Relaxed structures: MgPt7

The amount of Fe in MgPt7 was varied, by putting it in place of one Pt atom (next to 12 Pt) in cells of 32 and 8 atoms. In each cell the atoms and the lattice relaxed.

MgPt7 (Fm-3m), relaxed in LDA (our DFT code):
{"group": "Fm-3m", "cell": {"a": 7.773}, "sites": [["Mg", "4a", 0, 0, 0], ["Pt", "4b", 0, 0, 0.5], ["Pt", "24d", 0, 0.25, 0.25]]}

MgPt7 (Fm-3m), relaxed in LAK (VASP):
{"group": "Fm-3m", "cell": {"a": 7.98}, "sites": [["Mg", "4a", 0, 0, 0], ["Pt", "4b", 0, 0, 0.5], ["Pt", "24d", 0, 0.25, 0.25]]}

Fe substituting for Pt (next to 12 Pt) in MgPt7 (Fm-3m), 3.57% Fe, spin-polarized, relaxed in r2SCAN (our DFT code):
{"group": "Pm-3m", "cell": {"a": 7.854}, "sites": [["Fe", "1b", 0.5, 0.5, 0.5], ["Mg", "1a", 0, 0, 0], ["Mg", "3c", 0, 0.5, 0.5], ["Pt", "3d", 0, 0, 0.5], ["Pt", "12i", 0, 0.2513, 0.2513], ["Pt", "12j", 0.2532, 0.2532, 0.5]]}

Fe substituting for Pt (next to 12 Pt) in MgPt7 (Fm-3m), 3.57% Fe, spin-polarized, relaxed in PBEsol (VASP):
{"group": "Pm-3m", "cell": {"a": 7.806}, "sites": [["Fe", "1b", 0.5, 0.5, 0.5], ["Mg", "1a", 0, 0, 0], ["Mg", "3c", 0, 0.5, 0.5], ["Pt", "3d", 0, 0, 0.5], ["Pt", "12i", 0, 0.2512, 0.2512], ["Pt", "12j", 0.2532, 0.2532, 0.5]]}

Fe substituting for Pt (next to 12 Pt) in MgPt7 (Fm-3m), 3.57% Fe, spin-polarized, relaxed in LDA (our DFT code):
{"group": "Pm-3m", "cell": {"a": 7.754}, "sites": [["Fe", "1b", 0.5, 0.5, 0.5], ["Mg", "1a", 0, 0, 0], ["Mg", "3c", 0, 0.5, 0.5], ["Pt", "3d", 0, 0, 0.5], ["Pt", "12i", 0, 0.2512, 0.2512], ["Pt", "12j", 0.2534, 0.2534, 0.5]]}

Fe substituting for Pt (next to 12 Pt) in MgPt7 (Fm-3m), 14.3% Fe, spin-polarized, relaxed in r2SCAN (our DFT code):
{"group": "Fm-3m", "cell": {"a": 7.813}, "sites": [["Fe", "4b", 0, 0, 0.5], ["Mg", "4a", 0, 0, 0], ["Pt", "24d", 0, 0.25, 0.25]]}

Fe substituting for Pt (next to 12 Pt) in MgPt7 (Fm-3m), 14.3% Fe, spin-polarized, relaxed in PBEsol (VASP):
{"group": "Fm-3m", "cell": {"a": 7.761}, "sites": [["Fe", "4b", 0, 0, 0.5], ["Mg", "4a", 0, 0, 0], ["Pt", "24d", 0, 0.25, 0.25]]}

Fe substituting for Pt (next to 12 Pt) in MgPt7 (Fm-3m), 14.3% Fe, spin-polarized, relaxed in LDA (our DFT code):
{"group": "Fm-3m", "cell": {"a": 7.703}, "sites": [["Fe", "4b", 0, 0, 0.5], ["Mg", "4a", 0, 0, 0], ["Pt", "24d", 0, 0.25, 0.25]]}

Fe substituting for Pt (next to 12 Pt) in MgPt7 (Fm-3m), 14.3% Fe, spin-polarized, relaxed in LAK (VASP):
{"group": "Fm-3m", "cell": {"a": 7.92}, "sites": [["Fe", "4b", 0, 0, 0.5], ["Mg", "4a", 0, 0, 0], ["Pt", "24d", 0, 0.25, 0.25]]}

Fe substituting for Pt (next to 12 Pt) in MgPt7 (Fm-3m), 14.3% Fe, spin-polarized, relaxed in HSE06 (our DFT code):
{"group": "Fm-3m", "cell": {"a": 7.807}, "sites": [["Fe", "4b", 0, 0, 0.5], ["Mg", "4a", 0, 0, 0], ["Pt", "24d", 0, 0.25, 0.25]]}
